Relaxed structures: PtNiCuZn

Films of PtNiCuZn with (110) faces were cut to different thicknesses. Each has the bulk's composition, and bare surfaces. Indices refer to the conventional cell of the ordered crystal (Pmm2). The in-plane lattice was held at the bulk's, and all atoms relaxed.

The (110) surface of PtNiCuZn (Pmm2), 4.3 Å film, relaxed in PBE (VASP):
8
Lattice="5.3084 0 0 0 4.5535 0 0 0 15.1725" pbc="T T F"
Zn 3.988 0.711 6.333
Pt 1.323 0.694 6.483
Cu 2.683 2.967 6.506
Ni 5.277 2.961 6.628
Ni 5.277 1.369 8.545
Cu 2.683 1.363 8.667
Pt 1.323 3.635 8.69
Zn 3.988 3.619 8.84

The (110) surface of PtNiCuZn (Pmm2), 6.5 Å film, relaxed in PBE (VASP):
12
Lattice="5.3084 0 0 0 4.5535 0 0 0 17.345" pbc="T T F"
Zn 3.986 0.686 6.356
Pt 1.31 0.664 6.504
Cu 2.677 2.932 6.478
Ni 5.285 2.903 6.622
Cu 2.695 1.368 8.672
Ni 5.247 1.368 8.672
Pt 1.354 3.645 8.672
Zn 4.001 3.645 8.672
Ni 5.285 4.388 10.723
Pt 1.31 2.073 10.841
Cu 2.677 4.358 10.867
Zn 3.986 2.051 10.989

The (110) surface of PtNiCuZn (Pmm2), 8.7 Å film, relaxed in PBE (VASP):
16
Lattice="5.3084 0 0 0 4.5535 0 0 0 19.5175" pbc="T T F"
Zn 3.978 0.676 6.348
Pt 1.299 0.647 6.498
Cu 2.671 2.925 6.5
Ni 5.282 2.895 6.637
Cu 2.701 1.365 8.644
Ni 5.264 1.353 8.665
Pt 1.341 3.648 8.694
Zn 4.006 3.656 8.686
Pt 1.341 2.049 10.824
Zn 4.006 2.042 10.831
Cu 2.701 4.332 10.873
Ni 5.264 4.345 10.853
Ni 5.282 2.803 12.88
Pt 1.299 0.497 13.02
Cu 2.671 2.773 13.017
Zn 3.978 0.469 13.169
